Crystal record: RbAsSe3 (Immm)

This crystal was built from RbPS3 (Immm) by replacing S by Se, then replacing P by As.

The geometry is from HSE06 (our DFT code, 420 eV cutoff) under symmetry constraints. Values from r2SCAN (our DFT code), MS2 (GPAW) and PBEsol (our DFT code) follow a separate relaxation.

Computing times, on virtual CPUs of a shared AMD EPYC server
Method | k-points | One run
HSE06 (our DFT code) | 4×4×4 | 64 s on 4 CPUs
HSE06 (VASP) | 2×2×2 | not given
PBEsol (our DFT code) | 4×4×4 | 31 s on 1 CPU
r2SCAN (our DFT code) | 4×4×4 | 53 s on 1 CPU
MS2 (GPAW) | 4×4×4 | not given
r2SCANh+SOC (our DFT code) | 3×3×3 | 2 min on 8 CPUs
One run is the wall time to compute the 10-atom cell from scratch, at fixed geometry with those k-points, plus any analysis of its bands, orbitals and charges, which differs between methods. Semilocal runs correct the energies, forces and stresses of HSE06 (VASP) for a coarse k-mesh, and a single run's time leaves them out.

A machine-learned potential finds that this structure, once disturbed, distorts and gains at least 39 meV per atom.

{"space_group": "Immm (No. 71)", "abc_angstrom": [7.533, 9.151, 10.092], "angles": [90, 90, 90], "sites": [["As", "4i", 0, 0, 0.3367], ["Se", "4h", 0, 0.1923, 0.5], ["Se", "8m", 0.2558, 0, 0.2226], ["Rb", "4g", 0, 0.2527, 0]]}

At 0 K, PBEsol finds it unstable, with imaginary vibration at the zone centre (down to 47i cm⁻¹).

Property | HSE06 | r2SCAN | MS2 | PBEsol
Band gap (eV) | 1.44 | 0.62 | 0.73 | 0.00
Formation energy (eV/atom) | −0.491 | −0.526 | n/a | −0.377
Volume per atom (Å³) | 34.78 | 32.93 | 33.01 | 30.11
Harmonic-mean electron mass (m_e) | n/a | 0.527 | n/a | n/a

In HSE06 the gap is nearly direct; the conduction edge is mainly Se p and As s. HLE16 in the program VASP disagrees on the harmonic-mean electron mass, giving 1.047 m_e. PBEsol+D3(BJ) in the program GPAW has no result, as it relaxes the crystal to another structure.